RePBr (P-6m2)

The starting structure is that of MoS2 (P6_3/mmc), with S replaced by equal parts of P and Br and Mo replaced by Re in one ordered arrangement.

How was it computed?
The geometry is from rVV10 (our DFT code, 420 eV cutoff) under symmetry constraints.

Computing times, on virtual CPUs of a shared Intel Xeon (Granite Rapids) server
Method | k-points | One run
rVV10 (our DFT code) | 13×13×3 | 52 s on 1 CPU
r2SCAN (VASP) | 13×13×3 | not given
HSEsol (our DFT code) | 7×7×2 | 2.4 min on 1 CPU
One run is the wall time to compute the 6-atom cell from scratch, at fixed geometry with those k-points, plus any analysis of its bands, orbitals and charges, which differs between methods.

A machine-learned potential finds that this structure, once disturbed, distorts and gains at least 308 meV per atom. The density of states is a broadened average over interpolated bands, and can be 20% or more from the value at the Fermi level itself. The formation energy's elemental references include the Br2 molecule and orthorhombic P. The geometry comes from the rVV10 functional, which tends to make lattice constants too large, by up to about 3%.

Where are the atoms?
The crystal is hexagonal (P-6m2). Its primitive cell in JSON:
{"lattice_angstrom": [[3.2481, 0.0, 0.0], [-1.6241, 2.813, 0.0], [0.0, 0.0, 12.5855]], "species": ["P", "P", "Br", "Br", "Re", "Re"], "fractional": [[0.3333, 0.6667, 0.1225], [0.3333, 0.6667, 0.8775], [0.6667, 0.3333, 0.3452], [0.6667, 0.3333, 0.6548], [0.6667, 0.3333, 0.0], [0.3333, 0.6667, 0.5]]}

What does the calculation predict?
Method | Formation energy (eV/atom) | Volume per atom (Å³) | Density of states at E_F (states/eV per atom)
rVV10 | 0.268 | 19.17 | 0.89

It has no band gap in rVV10, and the states at the Fermi level are mainly Re d.

What is known of its stability?
In rVV10 it is unstable against its elements.